Relaxed structures: ScHF2

In ScHF2, every Sc atom was replaced by Y, In or Bi. Each began in the structure of ScHF2, and the atoms and the lattice relaxed within its symmetry.

ScHF2 (P4/mmm), relaxed in PBEsol (Quantum ESPRESSO):
{"group": "P4/mmm", "cell": {"a": 4.002, "c": 3.89}, "sites": [["F", "2f", 0, 0.5, 0], ["H", "1b", 0, 0, 0.5], ["Sc", "1a", 0, 0, 0]]}

YHF2 (P4/mmm), relaxed in PBEsol (Quantum ESPRESSO):
{"group": "P4/mmm", "cell": {"a": 4.313, "c": 4.255}, "sites": [["F", "2f", 0, 0.5, 0], ["H", "1b", 0, 0, 0.5], ["Y", "1a", 0, 0, 0]]}

InHF2 (P4/mmm), relaxed in PBEsol (Quantum ESPRESSO):
{"group": "P4/mmm", "cell": {"a": 4.218, "c": 3.677}, "sites": [["F", "2f", 0, 0.5, 0], ["H", "1b", 0, 0, 0.5], ["In", "1a", 0, 0, 0]]}

BiHF2 (P4/mmm), unstable to distortion according to a learned potential, relaxed in PBEsol (Quantum ESPRESSO):
{"group": "P4/mmm", "cell": {"a": 4.525, "c": 4.282}, "sites": [["Bi", "1a", 0, 0, 0], ["F", "2f", 0, 0.5, 0], ["H", "1b", 0, 0, 0.5]]}

InHF2 (P4/mmm), held on the lattice of ScHF2, relaxed in PBEsol (Quantum ESPRESSO):
{"group": "P4/mmm", "cell": {"a": 4.002, "c": 3.89}, "sites": [["F", "2f", 0, 0.5, 0], ["H", "1b", 0, 0, 0.5], ["In", "1a", 0, 0, 0]]}
